Relaxed structures: CoPd

The outermost plane of Pd on both faces of a (001) film of CoPd was replaced by Rh, Ir or Pt. The film has 8 atoms in its cell. They relaxed, at the in-plane lattice that an earlier step gave it.

A (001) film of CoPd, about 9 Å thick ({311} on the underlying cubic axes), spin-polarized, relaxed in PBEsol (VASP):
8
Lattice="4.5976 0.0025 0 -0.7638 2.5352 0 0 0 20.4627" pbc="T T F"
Pd 0.692 1.591 6.614
Co 2.999 2.286 7.47
Co 1.78 0.536 8.624
Pd 4.059 1.223 9.579
Pd 1.722 1.901 10.884
Co 0.167 0.05 11.839
Co 2.782 0.838 12.993
Pd 0.491 1.531 13.849

A (001) film of CoPd, about 9 Å thick ({311} on the underlying cubic axes), with Rh for the outermost Pd, spin-polarized, relaxed in PBEsol (VASP):
8
Lattice="4.5976 0.0025 0 -0.7638 2.5352 0 0 0 20.2871" pbc="T T F"
Rh 0.691 1.591 6.597
Co 3.006 2.288 7.335
Co 1.78 0.536 8.533
Pd 4.053 1.221 9.484
Pd 1.728 1.903 10.803
Co 0.167 0.05 11.754
Co 2.775 0.836 12.952
Rh 0.493 1.531 13.69

A (001) film of CoPd, about 9 Å thick ({311} on the underlying cubic axes), with Ir for the outermost Pd, spin-polarized, relaxed in PBEsol (VASP):
8
Lattice="4.5976 0.0025 0 -0.7638 2.5352 0 0 0 20.2871" pbc="T T F"
Ir 0.55 1.548 6.741
Co 2.841 2.239 7.201
Co 1.791 0.54 8.622
Pd 4.043 1.218 9.432
Pd 1.738 1.906 10.855
Co 0.156 0.047 11.665
Co 2.939 0.886 13.086
Ir 0.633 1.573 13.546

A (001) film of CoPd, about 9 Å thick ({311} on the underlying cubic axes), with Pt for the outermost Pd, spin-polarized, relaxed in PBEsol (VASP):
8
Lattice="4.5976 0.0025 0 -0.7638 2.5352 0 0 0 20.2871" pbc="T T F"
Pt 0.687 1.59 6.563
Co 2.985 2.282 7.302
Co 1.791 0.54 8.56
Pd 4.05 1.22 9.483
Pd 1.731 1.904 10.804
Co 0.156 0.047 11.727
Co 2.796 0.842 12.985
Pt 0.497 1.532 13.724
